Relaxed structures: NaReO4

One point defect at a time was put into NaReO4: Na vacancy; Re vacancy. The perfect cell has 24 atoms. Its lattice was held, and the atoms relaxed.

NaReO4 (C2/c), relaxed in r2SCAN (VASP):
{"group": "C2/c", "cell": {"a": 7.545, "b": 11.58, "c": 5.335, "beta": 135.0}, "sites": [["Na", "4e", 0, 0.1251, 0.25], ["O", "8f", 0.1367, 0.2901, 0.1197], ["O", "8f", 0.2331, 0.4599, 0.8464], ["Re", "4e", 0, 0.375, 0.75]]}

NaReO4 (started in C2/c), relaxed in PBEsol (VASP) (doubtful: it relaxed to a cell whose proportions differ from the given one's by over 8%):
{"group": "I4_1/a", "origin": 2, "cell": {"a": 5.382, "c": 11.548}, "sites": [["Na", "4b", 0, 0.25, 0.625], ["O", "16f", 0.136, 0.4814, 0.2108], ["Re", "4a", 0, 0.25, 0.125]]}

A neutral Na vacancy in NaReO4 (C2/c), 24-atom cell, spin-polarized, relaxed in r2SCAN (VASP):
23
Lattice="-2.6677 2.6677 -5.7898 2.6677 -2.6677 -5.7898 -5.3354 -5.3354 0" pbc="T T T"
Na -2.726 -2.717 -11.558
O -4.188 -4.562 -10.632
O -1.295 -0.747 -10.584
Na -2.668 0 -8.677
Re -5.335 -2.668 -8.647
O -0.747 -1.412 -7.729
O -4.626 -3.884 -7.63
O -3.497 -6.828 -6.801
O -1.839 -3.843 -6.801
O -3.372 -1.397 -6.771
O -1.963 1.397 -6.771
Na -5.277 -5.286 -5.769
Re 2.611 -2.694 -5.802
Re -2.611 -2.642 -5.802
O -3.815 -3.441 -4.842
O -1.373 -1.921 -4.794
O -3.873 -0.714 -3.94
O -1.463 0.714 -3.94
O -3.925 -6.07 -3.833
O -1.411 -4.6 -3.833
Re -2.668 0 -2.916
O -1.92 -1.256 -1.939
O -3.377 -4.119 -1.84

A neutral Na vacancy in NaReO4 (C2/c), 24-atom cell, spin-polarized, relaxed in PBEsol (VASP) (doubtful: it relaxed to a cell whose proportions differ from the given one's by over 8%):
23
Lattice="-2.6912 2.6912 -5.7741 2.6912 -2.6912 -5.7741 -5.3824 -5.3824 0" pbc="T T T"
O -4.237 -4.597 -10.586
O -1.291 -0.76 -10.536
Re -5.382 -2.691 -8.632
Na -2.691 0 -8.649
O -0.752 -1.439 -7.703
O -4.666 -3.908 -7.608
O -3.53 -6.903 -6.782
O -1.853 -3.862 -6.782
O -3.406 -1.427 -6.761
O -1.976 1.427 -6.761
Na -0.06 -5.429 -5.759
Na -5.322 -5.336 -5.759
Re -2.634 -2.665 -5.779
Re 2.634 -2.718 -5.779
O -3.837 -3.477 -4.812
O -1.4 -1.931 -4.762
O -3.898 -0.724 -3.943
O -1.484 0.724 -3.943
O -3.948 -6.126 -3.839
O -1.434 -4.639 -3.839
Re -2.691 0 -2.913
O -1.939 -1.253 -1.929
O -3.407 -4.166 -1.834
